Relaxed structures: ZrNi2Si2

In ZrNi2Si2, one Ni atom in 10 was replaced by Re or Ir. All runs used one cell of 25 atoms, in which the atoms and the lattice relaxed.

Re substituting for Ni in ZrNi2Si2 (I4/mmm), 1 in 10, relaxed in r2SCAN:
{"group": "I-4", "cell": {"a": 8.439, "c": 9.718}, "sites": [["Ni", "2d", 0, 0.5, 0.75], ["Ni", "8g", 0.0952, 0.1989, 0.7497], ["Ni", "8g", 0.1025, 0.1973, 0.251], ["Re", "2c", 0, 0.5, 0.25], ["Si", "4e", 0, 0, 0.3811], ["Si", "8g", 0.1014, 0.6986, 0.8776], ["Si", "8g", 0.1033, 0.7093, 0.1177], ["Zr", "2a", 0, 0, 0], ["Zr", "8g", 0.0978, 0.6973, 0.4974]]}

Re substituting for Ni in ZrNi2Si2 (I4/mmm), 1 in 10, relaxed in PBEsol:
{"group": "I-4", "cell": {"a": 8.393, "c": 9.712}, "sites": [["Ni", "2d", 0, 0.5, 0.75], ["Ni", "8g", 0.0953, 0.1989, 0.7494], ["Ni", "8g", 0.1023, 0.1977, 0.251], ["Re", "2c", 0, 0.5, 0.25], ["Si", "4e", 0, 0, 0.3816], ["Si", "8g", 0.1014, 0.6987, 0.878], ["Si", "8g", 0.1035, 0.7098, 0.117], ["Zr", "2a", 0, 0, 0], ["Zr", "8g", 0.0978, 0.6972, 0.4973]]}

Re substituting for Ni in ZrNi2Si2 (I4/mmm), 1 in 10, relaxed in r2SCAN+rVV10:
{"group": "I-4", "cell": {"a": 8.417, "c": 9.705}, "sites": [["Ni", "2d", 0, 0.5, 0.75], ["Ni", "8g", 0.0952, 0.1989, 0.7496], ["Ni", "8g", 0.1026, 0.1973, 0.2511], ["Re", "2c", 0, 0.5, 0.25], ["Si", "4e", 0, 0, 0.3812], ["Si", "8g", 0.1013, 0.6986, 0.8778], ["Si", "8g", 0.1033, 0.7095, 0.1176], ["Zr", "2a", 0, 0, 0], ["Zr", "8g", 0.0979, 0.6974, 0.4974]]}

Re substituting for Ni in ZrNi2Si2 (I4/mmm), 1 in 10, relaxed in HSE06:
{"group": "I-4", "cell": {"a": 8.446, "c": 9.654}, "sites": [["Ni", "2d", 0, 0.5, 0.75], ["Ni", "8g", 0.0945, 0.1982, 0.7497], ["Ni", "8g", 0.1026, 0.1978, 0.2512], ["Re", "2c", 0, 0.5, 0.25], ["Si", "4e", 0, 0, 0.3806], ["Si", "8g", 0.1015, 0.6984, 0.8765], ["Si", "8g", 0.1031, 0.7093, 0.1184], ["Zr", "2a", 0, 0, 0], ["Zr", "8g", 0.0977, 0.6968, 0.4973]]}

Ir substituting for Ni in ZrNi2Si2 (I4/mmm), 1 in 10, relaxed in r2SCAN:
{"group": "I-4", "cell": {"a": 8.418, "c": 9.715}, "sites": [["Ir", "2c", 0, 0.5, 0.25], ["Ni", "2d", 0, 0.5, 0.75], ["Ni", "8g", 0.0949, 0.1995, 0.7498], ["Ni", "8g", 0.1009, 0.1998, 0.2503], ["Si", "4e", 0, 0, 0.3805], ["Si", "8g", 0.1019, 0.6987, 0.8787], ["Si", "8g", 0.1038, 0.7087, 0.1179], ["Zr", "2a", 0, 0, 0], ["Zr", "8g", 0.0984, 0.6993, 0.499]]}

Ir substituting for Ni in ZrNi2Si2 (I4/mmm), 1 in 10, relaxed in PBEsol:
{"group": "I-4", "cell": {"a": 8.374, "c": 9.702}, "sites": [["Ir", "2c", 0, 0.5, 0.25], ["Ni", "2d", 0, 0.5, 0.75], ["Ni", "8g", 0.0947, 0.1997, 0.7496], ["Ni", "8g", 0.101, 0.1998, 0.2502], ["Si", "4e", 0, 0, 0.381], ["Si", "8g", 0.1018, 0.6985, 0.8792], ["Si", "8g", 0.1041, 0.7093, 0.1176], ["Zr", "2a", 0, 0, 0], ["Zr", "8g", 0.0983, 0.6989, 0.4983]]}

Ir substituting for Ni in ZrNi2Si2 (I4/mmm), 1 in 10, relaxed in r2SCAN+rVV10:
{"group": "I-4", "cell": {"a": 8.398, "c": 9.696}, "sites": [["Ir", "2c", 0, 0.5, 0.25], ["Ni", "2d", 0, 0.5, 0.75], ["Ni", "8g", 0.0946, 0.1997, 0.7497], ["Ni", "8g", 0.1011, 0.1997, 0.2502], ["Si", "4e", 0, 0, 0.3806], ["Si", "8g", 0.1018, 0.6985, 0.879], ["Si", "8g", 0.104, 0.7091, 0.1181], ["Zr", "2a", 0, 0, 0], ["Zr", "8g", 0.0985, 0.6992, 0.4985]]}

Ir substituting for Ni in ZrNi2Si2 (I4/mmm), 1 in 10, relaxed in HSE06:
{"group": "I-4", "cell": {"a": 8.435, "c": 9.625}, "sites": [["Ir", "2c", 0, 0.5, 0.25], ["Ni", "2d", 0, 0.5, 0.75], ["Ni", "8g", 0.0928, 0.1996, 0.7498], ["Ni", "8g", 0.1002, 0.2014, 0.2501], ["Si", "4e", 0, 0, 0.3796], ["Si", "8g", 0.1026, 0.6984, 0.8777], ["Si", "8g", 0.1046, 0.7099, 0.1192], ["Zr", "2a", 0, 0, 0], ["Zr", "8g", 0.0979, 0.6988, 0.4974]]}
